Relaxed structures: Ba2H3Br

In Ba2H3Br, every H atom was replaced by Cl or I. Each began in the structure of Ba2H3Br, and the atoms and the lattice relaxed within its symmetry.

Ba2H3Br (P-3m1), relaxed in HSE06 (VASP):
{"group": "P-3m1", "cell": {"a": 4.447, "c": 7.64}, "sites": [["Ba", "2d", "1/3", "2/3", 0.196], ["Br", "1b", 0, 0, 0.5], ["H", "1a", 0, 0, 0], ["H", "2d", "1/3", "2/3", 0.8497]]}

Ba2H3Br (P-3m1), relaxed in PBEsol (GPAW):
{"group": "P-3m1", "cell": {"a": 4.398, "c": 7.479}, "sites": [["Ba", "2d", "1/3", "2/3", 0.1988], ["Br", "1b", 0, 0, 0.5], ["H", "1a", 0, 0, 0], ["H", "2d", "1/3", "2/3", 0.8489]]}

Ba2Cl3Br (P-3m1), unstable to distortion according to a learned potential, relaxed in PBEsol (GPAW) (doubtful: two programs disagree under PBEsol):
{"group": "P-3m1", "cell": {"a": 5.227, "c": 7.207}, "sites": [["Ba", "2d", "1/3", "2/3", 0.2308], ["Br", "1b", 0, 0, 0.5], ["Cl", "1a", 0, 0, 0], ["Cl", "2d", "1/3", "2/3", 0.7809]]}

Ba2Cl3Br (P-3m1), unstable to distortion according to a learned potential, relaxed in r2SCAN (VASP) (doubtful: two programs disagree under PBEsol):
{"group": "P-3m1", "cell": {"a": 5.284, "c": 7.422}, "sites": [["Ba", "2d", "1/3", "2/3", 0.2284], ["Br", "1b", 0, 0, 0.5], ["Cl", "1a", 0, 0, 0], ["Cl", "2d", "1/3", "2/3", 0.7846]]}

Ba2I3Br (P-3m1), unstable to distortion according to a learned potential, relaxed in PBEsol (GPAW):
{"group": "P-3m1", "cell": {"a": 5.858, "c": 7.598}, "sites": [["Ba", "2d", "1/3", "2/3", 0.2607], ["Br", "1b", 0, 0, 0.5], ["I", "1a", 0, 0, 0], ["I", "2d", "1/3", "2/3", 0.7302]]}

Ba2I3Br (P-3m1), unstable to distortion according to a learned potential, relaxed in r2SCAN (VASP):
{"group": "P-3m1", "cell": {"a": 5.936, "c": 7.912}, "sites": [["Ba", "2d", "1/3", "2/3", 0.2668], ["Br", "1b", 0, 0, 0.5], ["I", "1a", 0, 0, 0], ["I", "2d", "1/3", "2/3", 0.7231]]}
